Y2OI2 (C2/m)

Y2OI2 was built from Y2OBr2 (C2/m) by replacing Br by I.

The geometry is from r2SCAN+D3(BJ) (VASP, 520 eV cutoff) under symmetry constraints. Values from rev-vdW-DF2 (VASP) follow a separate relaxation.

Computing times, on virtual CPUs of a shared Intel Xeon server
Method | k-points | One run
r2SCAN+D3(BJ) (VASP) | 8×5×8 | not given
r2SCAN+D3(BJ) (GPAW) | 8×5×8 | 58 min on 8 CPUs
rev-vdW-DF2 (VASP) | 8×5×8 | not given
r2SCAN-L (VASP) | 8×5×8 | not given
One run is the wall time to compute the 10-atom cell from scratch, at fixed geometry with those k-points, plus any analysis of its bands, orbitals and charges, which differs between methods.

The formation energy's elemental references include the I2 molecule. The density of states is a broadened average over interpolated bands, and can be 20% or more from the value at the Fermi level itself.

The crystal is monoclinic (C2/m). Its primitive cell in POSCAR format:
Y2OI2
1.0
0 3.9894 0
-0.6887 0 6.8349
10.6628 -1.9947 -0.0412
O I Y
2 4 4
Direct
0.2109 0.0757 0.4217
0.7891 0.9243 0.5783
0.0879 0.6959 0.1757
0.9121 0.3041 0.8243
0.4202 0.8015 0.8404
0.5798 0.1985 0.1596
0.1817 0.3777 0.3634
0.8183 0.6223 0.6366
0.3149 0.0869 0.6297
0.6851 0.9131 0.3703

Property | Method and value
Formation energy (eV/atom) | r2SCAN+D3(BJ) gives −2.371, rev-vdW-DF2 gives −2.243
Volume per atom (Å³) | r2SCAN+D3(BJ) gives 29.06, rev-vdW-DF2 gives 28.78
Density of states within 0.4 eV of E_F (states/eV per atom) | r2SCAN+D3(BJ) gives 0.47, rev-vdW-DF2 gives 0.53

It has no band gap in r2SCAN+D3(BJ), and the states at the Fermi level are mainly Y d.